Relaxed structures: RuCo4Ni2

Biaxial strain was applied to RuCo4Ni2 in the (010) plane. Positive strain is tensile. Indices refer to the conventional cell of the ordered crystal (Cm). The atoms and the rest of the lattice relaxed, so that the only stress is the imposed one.

RuCo4Ni2 (Cm), -1.6% biaxial strain in the (010) plane, spin-polarized, relaxed in PBEsol (VASP):
{"group": "Cm", "cell": {"a": 10.642, "b": 2.511, "c": 5.993, "beta": 111.93}, "sites": [["Co", "2a", 0.0719, 0.5, 0.7077], ["Co", "2a", 0.1452, 0, 0.4339], ["Co", "2a", 0.2815, 0, 0.8524], ["Co", "2a", 0.3539, 0.5, 0.5709], ["Ni", "2a", 0.2184, 0.5, 0.1446], ["Ni", "2a", 0.4295, 0, 0.2932], ["Ru", "2a", 0.4996, 0.5, 0.9974]]}

RuCo4Ni2 (Cm), -0.8% biaxial strain in the (010) plane, spin-polarized, relaxed in PBEsol (VASP):
{"group": "Cm", "cell": {"a": 10.728, "b": 2.497, "c": 6.041, "beta": 111.93}, "sites": [["Co", "2a", 0.0719, 0.5, 0.7075], ["Co", "2a", 0.1454, 0, 0.4344], ["Co", "2a", 0.2813, 0, 0.8521], ["Co", "2a", 0.354, 0.5, 0.5707], ["Ni", "2a", 0.2183, 0.5, 0.1447], ["Ni", "2a", 0.4296, 0, 0.2933], ["Ru", "2a", 0.4995, 0.5, 0.9973]]}

RuCo4Ni2 (Cm), +0.8% biaxial strain in the (010) plane, spin-polarized, relaxed in PBEsol (VASP):
{"group": "Cm", "cell": {"a": 10.902, "b": 2.47, "c": 6.139, "beta": 111.93}, "sites": [["Co", "2a", 0.0717, 0.5, 0.7071], ["Co", "2a", 0.1458, 0, 0.4353], ["Co", "2a", 0.2809, 0, 0.8515], ["Co", "2a", 0.3541, 0.5, 0.5703], ["Ni", "2a", 0.2182, 0.5, 0.1449], ["Ni", "2a", 0.4299, 0, 0.2937], ["Ru", "2a", 0.4993, 0.5, 0.9973]]}

RuCo4Ni2 (Cm), +1.6% biaxial strain in the (010) plane, spin-polarized, relaxed in PBEsol (VASP):
{"group": "Cm", "cell": {"a": 10.988, "b": 2.458, "c": 6.187, "beta": 111.93}, "sites": [["Co", "2a", 0.0717, 0.5, 0.7069], ["Co", "2a", 0.1459, 0, 0.4356], ["Co", "2a", 0.2807, 0, 0.8511], ["Co", "2a", 0.3541, 0.5, 0.5701], ["Ni", "2a", 0.2182, 0.5, 0.145], ["Ni", "2a", 0.4301, 0, 0.2939], ["Ru", "2a", 0.4993, 0.5, 0.9974]]}

RuCo4Ni2 (Cm), +1.6% biaxial strain in the (010) plane, other dimensions held, spin-polarized, relaxed in PBEsol (VASP):
{"group": "Cm", "cell": {"a": 10.988, "b": 2.483, "c": 6.187, "beta": 111.93}, "sites": [["Co", "2a", 0.0717, 0.5, 0.7072], ["Co", "2a", 0.1459, 0, 0.4359], ["Co", "2a", 0.2809, 0, 0.8513], ["Co", "2a", 0.3541, 0.5, 0.57], ["Ni", "2a", 0.218, 0.5, 0.1449], ["Ni", "2a", 0.4301, 0, 0.2935], ["Ru", "2a", 0.4993, 0.5, 0.9972]]}
